Relaxed structures: Mo2S3Te

A uniaxial stress strained Mo2S3Te along [0001]. Positive strain is tensile. The atoms and the rest of the lattice relaxed, so that the only stress is the imposed one.

Mo2S3Te (P3m1), -1.5% uniaxial strain along [0001], relaxed in PBE+D3(BJ) (VASP):
{"group": "P3m1", "cell": {"a": 3.233, "c": 12.27}, "sites": [["Mo", "1b", "1/3", "2/3", 0.7436], ["Mo", "1c", "2/3", "1/3", 0.2688], ["S", "1b", "1/3", "2/3", 0.3911], ["S", "1c", "2/3", "1/3", 0.6182], ["S", "1c", "2/3", "1/3", 0.8685], ["Te", "1b", "1/3", "2/3", 0.1098]]}

Mo2S3Te (P3m1), -0.75% uniaxial strain along [0001], relaxed in PBE+D3(BJ) (VASP):
{"group": "P3m1", "cell": {"a": 3.232, "c": 12.363}, "sites": [["Mo", "1b", "1/3", "2/3", 0.7436], ["Mo", "1c", "2/3", "1/3", 0.2687], ["S", "1b", "1/3", "2/3", 0.3902], ["S", "1c", "2/3", "1/3", 0.619], ["S", "1c", "2/3", "1/3", 0.8678], ["Te", "1b", "1/3", "2/3", 0.1107]]}

Mo2S3Te (P3m1), +0.75% uniaxial strain along [0001], relaxed in PBE+D3(BJ) (VASP):
{"group": "P3m1", "cell": {"a": 3.229, "c": 12.55}, "sites": [["Mo", "1b", "1/3", "2/3", 0.7438], ["Mo", "1c", "2/3", "1/3", 0.2683], ["S", "1b", "1/3", "2/3", 0.3883], ["S", "1c", "2/3", "1/3", 0.6209], ["S", "1c", "2/3", "1/3", 0.8664], ["Te", "1b", "1/3", "2/3", 0.1123]]}

Mo2S3Te (P3m1), +1.5% uniaxial strain along [0001], relaxed in PBE+D3(BJ) (VASP):
{"group": "P3m1", "cell": {"a": 3.228, "c": 12.643}, "sites": [["Mo", "1b", "1/3", "2/3", 0.7439], ["Mo", "1c", "2/3", "1/3", 0.2681], ["S", "1b", "1/3", "2/3", 0.3874], ["S", "1c", "2/3", "1/3", 0.6218], ["S", "1c", "2/3", "1/3", 0.8657], ["Te", "1b", "1/3", "2/3", 0.1131]]}

Mo2S3Te (P3m1), +1.5% uniaxial strain along [0001], other dimensions held, relaxed in PBE+D3(BJ) (VASP):
{"group": "P3m1", "cell": {"a": 3.23, "c": 12.643}, "sites": [["Mo", "1b", "1/3", "2/3", 0.7439], ["Mo", "1c", "2/3", "1/3", 0.2681], ["S", "1b", "1/3", "2/3", 0.3873], ["S", "1c", "2/3", "1/3", 0.6218], ["S", "1c", "2/3", "1/3", 0.8657], ["Te", "1b", "1/3", "2/3", 0.1132]]}
